Relaxed structures: PdNiGeSi

Films of PdNiGeSi with (001) faces were cut to different thicknesses. Each has the bulk's composition, and bare surfaces. Indices refer to the conventional cell of the ordered crystal (P21/m). The in-plane lattice was held at the bulk's, and all atoms relaxed.

PdNiGeSi (P21/m), relaxed in r2SCAN+rVV10:
{"group": "P2_1/m", "cell": {"a": 5.415, "b": 3.429, "c": 6.012, "beta": 90.34}, "sites": [["Ge", "2e", 0.2893, 0.75, 0.922], ["Ni", "2e", 0.0029, 0.25, 0.7922], ["Pd", "2e", 0.4935, 0.75, 0.3124], ["Si", "2e", 0.1648, 0.25, 0.4247]]}

The (001) surface of PdNiGeSi (P21/m), 6.0 Å film, relaxed in PBEsol:
8
Lattice="5.4101 0 0 0 3.4282 0 0 0 18.0381" pbc="T T F"
Ge 3.96 0.857 6.554
Ni 5.348 2.571 7.416
Pd 2.659 2.571 7.85
Si 0.942 0.857 8.516
Si 4.431 2.571 9.522
Pd 2.714 0.857 10.188
Ni 0.025 0.857 10.622
Ge 1.413 2.571 11.484

The (001) surface of PdNiGeSi (P21/m), 6.0 Å film, relaxed in r2SCAN+rVV10:
8
Lattice="5.4145 0 0 0 3.4289 0 0 0 18.0381" pbc="T T F"
Ge 3.973 0.857 6.527
Ni 5.353 2.572 7.412
Pd 2.672 2.572 7.839
Si 0.931 0.857 8.525
Si 4.447 2.572 9.513
Pd 2.706 0.857 10.199
Ni 0.025 0.857 10.626
Ge 1.405 2.572 11.511

The (001) surface of PdNiGeSi (P21/m), 12.0 Å film, relaxed in PBEsol:
16
Lattice="5.4101 0 0 0 3.4282 0 0 0 24.0268" pbc="T T F"
Ge 3.951 0.857 6.516
Ni 5.358 2.571 7.418
Pd 2.677 2.571 7.852
Si 0.925 0.857 8.512
Si 4.472 2.571 9.493
Pd 2.733 0.857 10.138
Ni 5.401 0.857 10.785
Ge 1.537 2.571 11.532
Ge 3.8 0.857 12.495
Ni 5.346 2.571 13.242
Pd 2.604 2.571 13.889
Si 0.865 0.857 14.534
Si 4.412 2.571 15.515
Pd 2.66 0.857 16.175
Ni 5.388 0.857 16.608
Ge 1.386 2.571 17.511

The (001) surface of PdNiGeSi (P21/m), 12.0 Å film, relaxed in r2SCAN+rVV10:
16
Lattice="5.4145 0 0 0 3.4289 0 0 0 24.0268" pbc="T T F"
Ge 3.956 0.857 6.469
Ni 5.362 2.572 7.405
Pd 2.689 2.572 7.827
Si 0.916 0.857 8.501
Si 4.481 2.572 9.47
Pd 2.727 0.857 10.139
Ni 5.402 0.857 10.768
Ge 1.529 2.572 11.536
Ge 3.811 0.857 12.491
Ni 5.354 2.572 13.258
Pd 2.614 2.572 13.888
Si 0.86 0.857 14.557
Si 4.424 2.572 15.526
Pd 2.652 0.857 16.2
Ni 5.394 0.857 16.621
Ge 1.385 2.572 17.558

The (001) surface of PdNiGeSi (P21/m), 18.0 Å film, relaxed in PBEsol:
24
Lattice="5.4101 0 0 0 3.4282 0 0 0 30.0155" pbc="T T F"
Ge 3.956 0.857 6.54
Ni 5.368 2.571 7.433
Pd 2.684 2.571 7.869
Si 0.933 0.857 8.527
Si 4.482 2.571 9.506
Pd 2.738 0.857 10.148
Ni 5.409 0.857 10.806
Ge 1.549 2.571 11.543
Ge 3.801 0.857 12.504
Ni 5.353 2.571 13.248
Pd 2.611 2.571 13.895
Si 0.846 0.857 14.545
Si 4.454 2.571 15.47
Pd 2.688 0.857 16.121
Ni 5.357 0.857 16.767
Ge 1.498 2.571 17.511
Ge 3.751 0.857 18.473
Ni 5.301 2.571 19.21
Pd 2.561 2.571 19.868
Si 0.817 0.857 20.51
Si 4.367 2.571 21.489
Pd 2.616 0.857 22.147
Ni 5.342 0.857 22.582
Ge 1.344 2.571 23.475

The (001) surface of PdNiGeSi (P21/m), 18.0 Å film, relaxed in r2SCAN+rVV10:
24
Lattice="5.4145 0 0 0 3.4289 0 0 0 30.0155" pbc="T T F"
Ge 3.964 0.857 6.486
Ni 5.373 2.572 7.407
Pd 2.697 2.572 7.832
Si 0.925 0.857 8.505
Si 4.493 2.572 9.472
Pd 2.733 0.857 10.136
Ni 5.41 0.857 10.776
Ge 1.543 2.572 11.535
Ge 3.812 0.857 12.487
Ni 5.361 2.572 13.25
Pd 2.621 2.572 13.883
Si 0.841 0.857 14.553
Si 4.463 2.572 15.462
Pd 2.682 0.857 16.133
Ni 5.358 0.857 16.765
Ge 1.492 2.572 17.528
Ge 3.761 0.857 18.48
Ni 5.309 2.572 19.239
Pd 2.571 2.572 19.88
Si 0.811 0.857 20.544
Si 4.379 2.572 21.51
Pd 2.607 0.857 22.184
Ni 5.346 0.857 22.609
Ge 1.339 2.572 23.53
